Crystal record: RuCo2Ga (Fm-3m)

This crystal was modelled from FeCo2Ga (Fm-3m) by replacing Fe by Ru.

Method
We optimised the atoms and lattice with plane-wave r2SCAN in our DFT code, keeping the symmetry. For comparison we relaxed it with the hybrid HSE06 (our DFT code) and PBEsol (our DFT code).

Computing times, on virtual CPUs of a shared AMD EPYC server
Method | k-points | One run
r2SCAN (our DFT code) | 11×11×11 | 39 s on 1 CPU
r2SCAN (GPAW) | 11×11×11 | not given
PBEsol (our DFT code) | 11×11×11 | 26 s on 1 CPU
r2SCAN+SOC (VASP) | 11×11×11 | not given
TPSS (VASP) | 11×11×11 | not given
HISS (our DFT code) | 9×9×9 | 30 s on 8 CPUs
HSE06 (our DFT code) | 9×9×9 | 42 s on 8 CPUs
RPA@PBEsol (VASP) | n/a | not given
PBEsol+DMFT (w2dynamics) | 18×18×18 | not given
One run is the wall time to compute the 4-atom cell from scratch, at fixed geometry with those k-points, plus any analysis of its bands, orbitals and charges, which differs between methods. The RPA's time for a cell covers about twenty starts of its program, on the primitive cell and several k-meshes, which count as one run. DMFT's k-points and times are for primitive cells, which can have fewer atoms, and one run covers its bands and all the iterations of its loop.

r2SCAN tends to overstate a metal's moments. HSE06 tends to make a metal's bands too wide and its moments too large, so a GGA is often nearer to measurement. The density of states is a broadened average over interpolated bands, and can be 20% or more from the value at the Fermi level itself. Bulk RuCo2Ga was computed with parallel spins. At its relaxed geometry under PBEsol, one antiparallel start ends about 90 meV per magnetic atom higher, and no other order was tried.

Properties
Property | r2SCAN | HSE06 | PBEsol
Formation energy (eV/atom) | −0.095 | −0.252 | 0.015
Spin moment per atom (μB) | 1.22 | 1.28 | 1.04
Volume per atom (Å³) | 12.43 | 12.73 | 12.10
Bulk modulus (GPa) | n/a | 153 | 220
Density of states at E_F (states/eV per atom) | 0.26 | 0.28 | 0.76

It has no band gap in r2SCAN, and the states at the Fermi level are mainly Ru d and Co d. It has none in HISS or HSE06 either. LDA in the program VASP disagrees on the density of states at E_F, giving 1.24 states/eV per atom. Dynamical mean-field theory (PBEsol+DMFT in w2dynamics; U = 7.3 eV and J = 0.88 eV on Co d; U = 4.7 eV and J = 0.62 eV on Ru d) describes the paramagnet at 600 K. Such results depend on U and J. The paramagnet is a metal whose quasiparticles are damped, so its mass enhancement is rough. It has a mass enhancement of 2.8 and unscreened d moments of up to 1.0 μB.

Stability
At 0 K, r2SCAN finds no imaginary vibration at the zone centre, though LDA in the program VASP finds almost no stiffness against one strain. The RPA's numerical error is about 5 meV per atom in a crystal with a clear gap and 15 in one without (40 in a magnetic metal), or at times three times that, so it doesn't resolve smaller differences. Its formation energies count from magnetic elements whose own energies can be 0.1 to 0.2 eV per atom off. In RPA@PBEsol (VASP), at the r2SCAN geometry and so with some strain energy, this crystal's formation energy from the elements is −0.019 eV/atom.

Structure
data_RuCo2Ga
_symmetry_space_group_name_H-M 'Fm-3m'
_symmetry_Int_Tables_number 225
_cell_length_a 5.837
_cell_length_b 5.837
_cell_length_c 5.837
_cell_angle_alpha 90
_cell_angle_beta 90
_cell_angle_gamma 90
loop_
_atom_site_label
_atom_site_fract_x
_atom_site_fract_y
_atom_site_fract_z
Ru1 0 0 0
Co1 0.25 0.25 0.25
Ga1 0 0 0.5